Relaxed structures: AuInSn2

In AuInSn2, every Sn atom was replaced by Pd, Ag or Sb. Each began in the structure of AuInSn2, and the atoms and the lattice relaxed within its symmetry.

AuInSn2 (P4mm), relaxed in r2SCAN (our DFT code):
{"group": "P4mm", "cell": {"a": 3.452, "c": 8.012}, "sites": [["Au", "1a", 0, 0, 0.0036], ["In", "1b", 0.5, 0.5, 0.2171], ["Sn", "1a", 0, 0, 0.4925], ["Sn", "1b", 0.5, 0.5, 0.7869]]}

AuInSn2 (P4mm), relaxed in PBEsol (our DFT code):
{"group": "P4mm", "cell": {"a": 3.42, "c": 7.926}, "sites": [["Au", "1a", 0, 0, 0.0032], ["In", "1b", 0.5, 0.5, 0.2176], ["Sn", "1a", 0, 0, 0.4937], ["Sn", "1b", 0.5, 0.5, 0.7854]]}

AuInSn2 (P4mm), relaxed in r2SCAN+D3(BJ)-ATM (our DFT code):
{"group": "P4mm", "cell": {"a": 3.433, "c": 7.967}, "sites": [["Au", "1a", 0, 0, 0.0037], ["In", "1b", 0.5, 0.5, 0.2179], ["Sn", "1a", 0, 0, 0.4929], ["Sn", "1b", 0.5, 0.5, 0.7855]]}

AuInSn2 (P4mm), relaxed in r2SCAN-L (VASP):
{"group": "P4mm", "cell": {"a": 3.479, "c": 8.082}, "sites": [["Au", "1a", 0, 0, 0.0025], ["In", "1b", 0.5, 0.5, 0.2182], ["Sn", "1a", 0, 0, 0.494], ["Sn", "1b", 0.5, 0.5, 0.7852]]}

AuInSn2 (P4mm), relaxed in HSE06 (our DFT code) (doubtful: it relaxed to a cell whose proportions differ from the given one's by over 8%):
{"group": "P4mm", "cell": {"a": 3.363, "c": 8.492}, "sites": [["Au", "1a", 0, 0, 0.002], ["In", "1b", 0.5, 0.5, 0.2169], ["Sn", "1a", 0, 0, 0.4968], ["Sn", "1b", 0.5, 0.5, 0.7843]]}

AuInSn2 (P4mm), relaxed in HISS+SOC (our DFT code) (doubtful: it relaxed to a cell whose proportions differ from the given one's by over 8%):
{"group": "P4mm", "cell": {"a": 3.347, "c": 8.449}, "sites": [["Au", "1a", 0, 0, 0.0033], ["In", "1b", 0.5, 0.5, 0.2158], ["Sn", "1a", 0, 0, 0.4948], ["Sn", "1b", 0.5, 0.5, 0.7862]]}

AuInPd2 (P4mm), unstable to distortion according to a learned potential, relaxed in PBEsol (our DFT code):
{"group": "P4mm", "cell": {"a": 3.427, "c": 5.645}, "sites": [["Au", "1a", 0, 0, 0.9882], ["In", "1b", 0.5, 0.5, 0.2628], ["Pd", "1a", 0, 0, 0.4946], ["Pd", "1b", 0.5, 0.5, 0.7544]]}

AuInPd2 (P4mm), unstable to distortion according to a learned potential, relaxed in r2SCAN+D3(BJ)-ATM (our DFT code):
{"group": "P4mm", "cell": {"a": 3.454, "c": 5.647}, "sites": [["Au", "1a", 0, 0, 0.9886], ["In", "1b", 0.5, 0.5, 0.2636], ["Pd", "1a", 0, 0, 0.4928], ["Pd", "1b", 0.5, 0.5, 0.7551]]}

AuInPd2 (P4mm), unstable to distortion according to a learned potential, relaxed in r2SCAN-L (VASP):
{"group": "P4mm", "cell": {"a": 3.507, "c": 5.687}, "sites": [["Au", "1a", 0, 0, 0.9877], ["In", "1b", 0.5, 0.5, 0.2644], ["Pd", "1a", 0, 0, 0.4919], ["Pd", "1b", 0.5, 0.5, 0.7561]]}

AuInPd2 (P4mm), unstable to distortion according to a learned potential, relaxed in HSE06 (our DFT code):
{"group": "P4mm", "cell": {"a": 3.474, "c": 5.653}, "sites": [["Au", "1a", 0, 0, 0.9883], ["In", "1b", 0.5, 0.5, 0.2652], ["Pd", "1a", 0, 0, 0.4899], ["Pd", "1b", 0.5, 0.5, 0.7566]]}

AuInPd2 (P4mm), unstable to distortion according to a learned potential, relaxed in HISS+SOC (our DFT code):
{"group": "P4mm", "cell": {"a": 3.458, "c": 5.645}, "sites": [["Au", "1a", 0, 0, 0.9895], ["In", "1b", 0.5, 0.5, 0.2643], ["Pd", "1a", 0, 0, 0.4896], ["Pd", "1b", 0.5, 0.5, 0.7566]]}

AuInAg2 (P4mm), unstable to distortion according to a learned potential, relaxed in PBEsol (our DFT code):
{"group": "P4mm", "cell": {"a": 3.55, "c": 5.772}, "sites": [["Ag", "1a", 0, 0, 0.5096], ["Ag", "1b", 0.5, 0.5, 0.7466], ["Au", "1a", 0, 0, 0.9978], ["In", "1b", 0.5, 0.5, 0.246]]}

AuInAg2 (P4mm), unstable to distortion according to a learned potential, relaxed in r2SCAN+D3(BJ)-ATM (our DFT code):
{"group": "P4mm", "cell": {"a": 3.578, "c": 5.801}, "sites": [["Ag", "1a", 0, 0, 0.5104], ["Ag", "1b", 0.5, 0.5, 0.7455], ["Au", "1a", 0, 0, 0.9996], ["In", "1b", 0.5, 0.5, 0.2445]]}

AuInAg2 (P4mm), unstable to distortion according to a learned potential, relaxed in r2SCAN-L (VASP):
{"group": "P4mm", "cell": {"a": 3.639, "c": 5.853}, "sites": [["Ag", "1a", 0, 0, 0.5111], ["Ag", "1b", 0.5, 0.5, 0.7454], ["Au", "1a", 0, 0, 0.9991], ["In", "1b", 0.5, 0.5, 0.2444]]}

AuInAg2 (P4mm), unstable to distortion according to a learned potential, relaxed in HSE06 (our DFT code):
{"group": "P4mm", "cell": {"a": 3.583, "c": 5.914}, "sites": [["Ag", "1a", 0, 0, 0.5095], ["Ag", "1b", 0.5, 0.5, 0.7473], ["Au", "1a", 0, 0, 0.9993], ["In", "1b", 0.5, 0.5, 0.2438]]}

AuInAg2 (P4mm), unstable to distortion according to a learned potential, relaxed in HISS+SOC (our DFT code):
{"group": "P4mm", "cell": {"a": 3.558, "c": 5.921}, "sites": [["Ag", "1a", 0, 0, 0.5087], ["Ag", "1b", 0.5, 0.5, 0.7479], ["Au", "1a", 0, 0, 0.0006], ["In", "1b", 0.5, 0.5, 0.2429]]}

AuInSb2 (P4mm), unstable to distortion according to a learned potential, relaxed in PBEsol (our DFT code):
{"group": "P4mm", "cell": {"a": 3.446, "c": 7.888}, "sites": [["Au", "1a", 0, 0, 0.9987], ["In", "1b", 0.5, 0.5, 0.2179], ["Sb", "1a", 0, 0, 0.5048], ["Sb", "1b", 0.5, 0.5, 0.7786]]}

AuInSb2 (P4mm), unstable to distortion according to a learned potential, relaxed in r2SCAN+D3(BJ)-ATM (our DFT code):
{"group": "P4mm", "cell": {"a": 3.47, "c": 7.918}, "sites": [["Au", "1a", 0, 0, 0.001], ["In", "1b", 0.5, 0.5, 0.2169], ["Sb", "1a", 0, 0, 0.5059], ["Sb", "1b", 0.5, 0.5, 0.7762]]}

AuInSb2 (P4mm), unstable to distortion according to a learned potential, relaxed in HSE06 (our DFT code):
{"group": "P4mm", "cell": {"a": 3.55, "c": 7.735}, "sites": [["Au", "1a", 0, 0, 0.9961], ["In", "1b", 0.5, 0.5, 0.2148], ["Sb", "1a", 0, 0, 0.5239], ["Sb", "1b", 0.5, 0.5, 0.7653]]}

AuInSb2 (P4mm), unstable to distortion according to a learned potential, relaxed in HISS+SOC (our DFT code):
{"group": "P4mm", "cell": {"a": 3.538, "c": 7.711}, "sites": [["Au", "1a", 0, 0, 0.9974], ["In", "1b", 0.5, 0.5, 0.2128], ["Sb", "1a", 0, 0, 0.5245], ["Sb", "1b", 0.5, 0.5, 0.7653]]}

AuInAg2 (P4mm), held on the lattice of AuInSn2, relaxed in r2SCAN (our DFT code):
{"group": "P4mm", "cell": {"a": 3.452, "c": 8.011}, "sites": [["Ag", "1a", 0, 0, 0.5745], ["Ag", "1b", 0.5, 0.5, 0.765], ["Au", "1a", 0, 0, 0.9695], ["In", "1b", 0.5, 0.5, 0.191]]}

AuInAg2 (P4mm), held on the lattice of AuInSn2, relaxed in PBEsol (our DFT code):
{"group": "P4mm", "cell": {"a": 3.42, "c": 7.925}, "sites": [["Ag", "1a", 0, 0, 0.5726], ["Ag", "1b", 0.5, 0.5, 0.7653], ["Au", "1a", 0, 0, 0.9674], ["In", "1b", 0.5, 0.5, 0.1947]]}

AuInAg2 (P4mm), held on the lattice of AuInSn2, relaxed in r2SCAN+D3(BJ)-ATM (our DFT code):
{"group": "P4mm", "cell": {"a": 3.433, "c": 7.967}, "sites": [["Ag", "1a", 0, 0, 0.5671], ["Ag", "1b", 0.5, 0.5, 0.7635], ["Au", "1a", 0, 0, 0.9714], ["In", "1b", 0.5, 0.5, 0.1979]]}

AuInAg2 (P4mm), held on the lattice of AuInSn2, relaxed in r2SCAN-L (VASP):
{"group": "P4mm", "cell": {"a": 3.48, "c": 8.079}, "sites": [["Ag", "1a", 0, 0, 0.5732], ["Ag", "1b", 0.5, 0.5, 0.7637], ["Au", "1a", 0, 0, 0.9682], ["In", "1b", 0.5, 0.5, 0.1949]]}

AuInAg2 (P4mm), held on the lattice of AuInSn2, relaxed in HSE06 (our DFT code):
{"group": "P4mm", "cell": {"a": 3.448, "c": 8.07}, "sites": [["Ag", "1a", 0, 0, 0.5552], ["Ag", "1b", 0.5, 0.5, 0.7657], ["Au", "1a", 0, 0, 0.9741], ["In", "1b", 0.5, 0.5, 0.205]]}

AuInAg2 (P4mm), held on the lattice of AuInSn2, relaxed in HISS+SOC (our DFT code) (doubtful: it relaxed to a cell whose proportions differ from the given one's by over 8%):
{"group": "P4mm", "cell": {"a": 3.347, "c": 8.45}, "sites": [["Ag", "1a", 0, 0, 0.5507], ["Ag", "1b", 0.5, 0.5, 0.7673], ["Au", "1a", 0, 0, 0.9789], ["In", "1b", 0.5, 0.5, 0.2031]]}
